CrSnO4 (Cmmm)

The starting structure is that of CrO2 (P4_2/mnm), with 1/2 of the Cr replaced by Sn in one ordered arrangement.

The geometry is from PBEsol (VASP, 520 eV cutoff) under symmetry constraints. Values from the machine-learned potential PET-OMat-S follow a separate relaxation.

Computing times, on virtual CPUs of a shared server
Method | k-points | One run
PBEsol (VASP) | 5×5×8 | 6.8 min on 1 CPU
HSEsol (VASP) | 3×3×4 | 26 min on 2 CPUs
PET-OMat-S | n/a | under 1 s on 1 CPU
One run is the wall time to compute the 6-atom cell from scratch, at fixed geometry with those k-points, plus any analysis of its bands, orbitals and charges, which differs between methods.

Bulk CrSnO4 was computed with parallel spins. At its relaxed geometry under PBEsol, one antiparallel start ends about 165 meV per magnetic atom higher, and no other order was tried.

{"space_group": "Cmmm (No. 65)", "abc_angstrom": [6.503, 6.537, 3.054], "angles": [90, 90, 90], "sites": [["O", "4g", 0.207, 0, 0], ["O", "4j", 0, 0.3203, 0.5], ["Cr", "2b", 0, 0.5, 0], ["Sn", "2d", 0, 0, 0.5]]}

Cr has 6 O at 1.91 to 1.93 Å; Sn has 6 O at 2.04 to 2.09 Å.

Formation energy (eV/atom): PBEsol gives −1.798
Spin moment per atom (μB): PBEsol gives 0.33
Volume per atom (Å³): PBEsol gives 10.82, PET-OMat-S gives 11.26
Bulk modulus (GPa): PBEsol gives 212
Shear modulus (GPa): PBEsol gives 96
Highest TO phonon at Γ (cm⁻¹): PBEsol gives 757, PET-OMat-S gives 717

It has no band gap in PBEsol.

At 0 K, PBEsol finds no imaginary vibration at the zone centre, though PET-OMat-S finds it unstable, with imaginary vibration at the zone centre (down to 193i cm⁻¹).